Trigonal LaAsAl2O6 from first principles

This crystal was modelled from LaBiAl2O6 (R32; itself made from LaAlO3 by substitution) by replacing Bi by As.

How was it computed?
We optimised the atoms and lattice with plane-wave r2SCAN in VASP, keeping the symmetry. We then ran mBJ (VASP) on the result. For comparison we relaxed it with PBE (VASP).

Computing times, on virtual CPUs of a shared server
Method | k-points | One run
r2SCAN (VASP) | 6×6×6 | 3.2 min on 1 CPU
PBE (VASP) | 6×6×6 | 1.7 min on 1 CPU
mBJ (VASP) | 6×6×6 | 3.1 min on 1 CPU
One run is the wall time to compute the 10-atom cell from scratch, at fixed geometry with those k-points, plus any analysis of its bands, orbitals and charges, which differs between methods.

A machine-learned potential finds that this structure, once disturbed, distorts and gains at least 122 meV per atom.

What does the calculation predict?
Band gap (eV): r2SCAN gives 1.25, mBJ gives 1.67, PBE gives 1.12
Formation energy (eV/atom): r2SCAN gives −2.756, PBE gives −2.503
Volume per atom (Å³): r2SCAN gives 10.40, PBE gives 10.67
Harmonic-mean electron mass (m_e): r2SCAN gives 0.335, PBE gives 0.352
Harmonic-mean hole mass (m_e): r2SCAN gives 1.77, PBE gives 1.89

In r2SCAN the gap is indirect; the valence edge is mainly O p; the conduction edge is mainly As p.

What is known of its stability?
At 0 K, the machine-learned potential MACE-MPA-0 finds it unstable, with imaginary vibration at the zone centre (down to 231i cm⁻¹).

Where are the atoms?
The crystal is trigonal (R32). Its primitive cell in POSCAR format:
LaAsAl2O6
1.0
2.6364 1.5221 4.3195
-2.6364 1.5221 4.3195
0 -3.0443 4.3195
O Al La As
6 2 1 1
Direct
0.5523 0 0.4477
0 0.4477 0.5523
0.4477 0.5523 0
0.909 0.5 0.091
0.091 0.909 0.5
0.5 0.091 0.909
0.7478 0.7478 0.7478
0.2522 0.2522 0.2522
0 0 0
0.5 0.5 0.5

La has 3 O at 2.36 Å; Al has 6 O at 1.87 to 1.94 Å; As has 3 O at 2.16 Å.